Relaxed structures: Al2O3

The amount of P in Al2O3 was varied, by putting it in place of one O atom (2-fold site) in cells of 20 and 10 atoms. In each cell the atoms and the lattice relaxed.

P substituting for O (2-fold site) in Al2O3 (Pnnm), 8.33% P, spin-polarized, relaxed in PBE (VASP):
20
Lattice="-4.705 -0.037 -3.0252 4.7021 0.0159 -3.0207 -0.0582 -9.9747 -0.0358" pbc="T T T"
Al 2.101 -6.672 -4.573
O 2.178 -4.993 -4.631
Al -2.064 -3.375 -4.56
O -0.955 -7.42 -4.495
O 1.18 -2.289 -4.525
O -0.107 -9.926 -3.064
O 3.591 -3.113 -3.052
O -1.203 -2.766 -3.057
Al 0.29 -1.649 -3.055
Al -0.197 -8.208 -3.045
Al 4.398 -8.058 -3.028
O -3.36 -7.391 -3.046
O 1.395 -7.324 -3.036
Al -4.43 -1.986 -3.038
P 3.565 -0.16 -2.858
O -0.967 -7.474 -1.58
O 1.152 -2.26 -1.56
Al 2.099 -6.633 -1.512
O 2.124 -4.95 -1.488
Al -2.042 -3.391 -1.549

P substituting for O (2-fold site) in Al2O3 (Pnnm), 16.7% P, relaxed in PBE (VASP):
10
Lattice="0 0 2.9863 4.7074 -0.0288 0 -0.0603 10.6173 0" pbc="T T T"
Al 4.426 2.121 0.009
O 1.337 2.951 0.009
O 3.572 7.383 0.009
Al 0.313 8.545 0.009
P 3.858 10.501 0.009
O 3.705 2.844 1.503
Al 2.083 3.641 1.503
O 2.161 5.322 1.503
Al 2.665 6.934 1.503
O 1.205 8.045 1.503
